Trigonal InMnVF6 from first principles

InMnVF6 was built from InMnVF6 (P312) by rearranging the V and Mn atoms into a pattern of space group P-31c.

r2SCAN: meta-GGA DFT (VASP), gave the structure
PBEsol: plane-wave DFT (VASP), relaxed for itself
PET-OMat-S: machine-learned potential, relaxed for itself
MS-B86bl: meta-GGA DFT (VASP), at the r2SCAN geometry

Computing times, on virtual CPUs of a shared Intel Xeon server
Method | k-points | One run
r2SCAN (VASP) | 6×6×3 | not given
PBEsol (VASP) | 6×6×3 | not given
MS-B86bl (VASP) | 6×6×3 | not given
HSE06 (VASP) | 3×3×1 | not given
PET-OMat-S | n/a | under 1 s on 1 CPU
PBEsol+DMFT (w2dynamics) | 8×8×4 | 14 min on 8 CPUs
One run is the wall time to compute the 18-atom cell from scratch, at fixed geometry with those k-points, plus any analysis of its bands, orbitals and charges, which differs between methods. DMFT's k-points and times are for primitive cells, which can have fewer atoms, and one run covers its bands and all the iterations of its loop.

The formation energy's elemental references include antiferromagnetic fcc Mn. MS-B86bl is a meta-GGA “made simple”, meant for molecules on metals. MS-B86bl typically makes a semiconductor's gap 0.8 eV too narrow. Bulk InMnVF6 (P-31c order) was computed with parallel spins. At its relaxed geometry under PBEsol, one antiparallel start ends within 15 meV per magnetic atom, so the true order is left open.

{"space_group": "P-31c (No. 163)", "abc_angstrom": [5.503, 5.503, 11.314], "angles": [90, 90, 120], "sites": [["F", "12i", 0.387, 0.0212, 0.3451], ["V", "2d", 0.6667, 0.3333, 0.25], ["Mn", "2c", 0.3333, 0.6667, 0.25], ["In", "2b", 0, 0, 0]]}

Mn has 6 F at 2.12 Å; V has 6 F at 1.96 Å; In has 6 F at 2.72 Å.

Property | r2SCAN | PBEsol | PET-OMat-S | MS-B86bl
Band gap (eV) | 0.00 | 0.00 | n/a | 0.91
Formation energy (eV/atom) | −2.780 | −2.353 | n/a | n/a
Spin moment per atom (μB) | 0.78 | 0.78 | n/a | 0.78
Volume per atom (Å³) | 16.48 | 16.34 | 17.69 | n/a
Bulk modulus (GPa) | n/a | n/a | 31 | n/a

It has no band gap in r2SCAN. TASK in the program GPAW has no result, as it didn't converge within the allowed steps. Dynamical mean-field theory (PBEsol+DMFT in w2dynamics; U = 6.8 eV and J = 0.76 eV on Mn d; U = 5.8 eV and J = 0.64 eV on V d; a static U of 12 eV on F p) describes the paramagnet at 600 K. Such results depend on U and J, and some true Mott insulators stay metals. The paramagnet is a bad metal with frozen moments, and no quasiparticles at the Fermi level. It has unscreened d moments of up to 4.9 μB.

At 0 K, PET-OMat-S finds no imaginary vibration in a supercell of 72 atoms.